Monoclinic LiTa2NbO8 from first principles

LiTa2NbO8 was modelled from LiTa3O8 (C2/c) by replacing 33.3% of the Ta by Nb in an ordered pattern.

How was it computed?
r2SCAN: meta-GGA DFT, gave the structure
HSE06: hybrid DFT, at the r2SCAN geometry
MACE-MPA-0: machine-learned potential, relaxed for itself

Computing times, on virtual CPUs of a shared AMD EPYC server
Method | k-points | One run
r2SCAN | 3×3×4 | 70 s on 1 CPU
HSE06 | 2×2×2 | 52 s on 1 CPU
MACE-MPA-0 | n/a | under 1 s on 1 CPU
One run is the wall time to compute the 24-atom cell from scratch, at fixed geometry with those k-points, plus any analysis of its bands, orbitals and charges, which differs between methods.

A static permittivity above about 25 can be sensitive to the pseudopotential for Ta. Programs then differ by 10 to 40%, and two that agree can share an error.

Where are the atoms?
Monoclinic, C2 (No. 5), with a = 9.438 Å, b = 11.574 Å, c = 5.038 Å, β = 90.8°
Li 2b (0, 0.1593, 1/2), 2a (0, 0.8446, 0)
O 4c (0.115, 0.1968, 0.852), 4c (0.117, 0.8028, 0.356), 4c (0.118, 0.3200, 0.324), 4c (0.383, 0.1777, 0.174), 4c (0.131, 0.4355, 0.828), 4c (0.133, 0.5627, 0.334), 4c (0.146, 0.0489, 0.313), 4c (0.354, 0.4510, 0.185)
Ta 2b (0, 0.6683, 1/2), 2a (0, 1/3, 0), 4c (0.259, 0.4127, 0.501)
Nb 4c (0.262, 0.5891, 0.003)

What is known of its stability?
At 0 K, r2SCAN finds no imaginary vibration at the zone centre.

What does the calculation predict?
Property | r2SCAN | HSE06 | MACE-MPA-0
Band gap (eV) | 3.76 | 4.79 | n/a
Formation energy (eV/atom) | −2.983 | n/a | −2.881
Volume per atom (Å³) | 11.46 | n/a | 11.94
Mean static permittivity | 27.8 | n/a | n/a

In r2SCAN the gap is indirect; the valence edge is mainly O p; the conduction edge is mainly Ta d and Nb d.